Tetragonal Zn5S4Te from first principles

The starting structure is that of ZnS (F-43m), with 1/5 of the S replaced by Te in one ordered arrangement.

The geometry is from HSE06 (VASP, 450 eV cutoff) under symmetry constraints. Single-point runs followed with r2SCAN+rVV10 (VASP). Values from r2SCAN (VASP) and the machine-learned potential SevenNet-0 follow a separate relaxation.

Computing times, on virtual CPUs of a shared AMD EPYC server
Method | k-points | One run
HSE06 (VASP) | 3×3×3 | 6.6 min on 16 CPUs
r2SCAN (VASP) | 6×6×6 | 4.1 min on 8 CPUs
r2SCAN+rVV10 (VASP) | 6×6×6 | 12 min on 4 CPUs
v2-sregTM (VASP) | 6×6×6 | 9.1 min on 2 CPUs
DD-RSH-CAM (VASP) | 3×3×3 | 4.4 min on 16 CPUs
SevenNet-0 | n/a | under 1 s on 1 CPU
One run is the wall time to compute the 10-atom cell from scratch, at fixed geometry with those k-points, plus any analysis of its bands, orbitals and charges, which differs between methods. One run of DD-RSH-CAM (VASP) leaves out the run for its permittivity. Semilocal runs correct the energies, forces and stresses of HSE06 (VASP) for a coarse k-mesh, and a single run's time leaves them out.

Spin-orbit coupling is left out of the properties listed below, though the crystal holds Te. The formation energy's elemental references include the S8 molecule. The HSE06 k-mesh is coarse, which can put its gap about 0.05 eV off.

The crystal is tetragonal (I-4). Its primitive cell in POSCAR format:
Zn5S4Te
1.0
-4.3981 4.3981 2.7847
4.3981 -4.3981 2.7847
4.3981 4.3981 -2.7847
S Zn Te
4 5 1
Direct
0.6501 0.5545 0.707
0.8474 0.9431 0.293
0.4455 0.1526 0.0957
0.0569 0.3499 0.9043
0.7612 0.5838 0.3951
0.4162 0.8113 0.1774
0 0 0
0.6339 0.2388 0.8226
0.1887 0.3661 0.6049
0.25 0.75 0.5

Property | HSE06 | r2SCAN | SevenNet-0 | r2SCAN+rVV10
Band gap (eV) | 2.87 | 2.38 | n/a | 2.25
Formation energy (eV/atom) | −0.846 | −0.869 | −0.709 | n/a
Volume per atom (Å³) | 21.55 | 21.12 | 21.91 | n/a
Bulk modulus (GPa) | n/a | n/a | 61 | n/a
Harmonic-mean electron mass (m_e) | 0.173 | 0.172 | n/a | n/a
Harmonic-mean hole mass (m_e) | 0.42 | 0.41 | n/a | n/a

In HSE06 the gap is direct; the valence edge is mainly S p and Te p; the conduction edge is mainly Zn s and S s.

At 0 K, SevenNet-0 finds no imaginary vibration in a supercell of 80 atoms.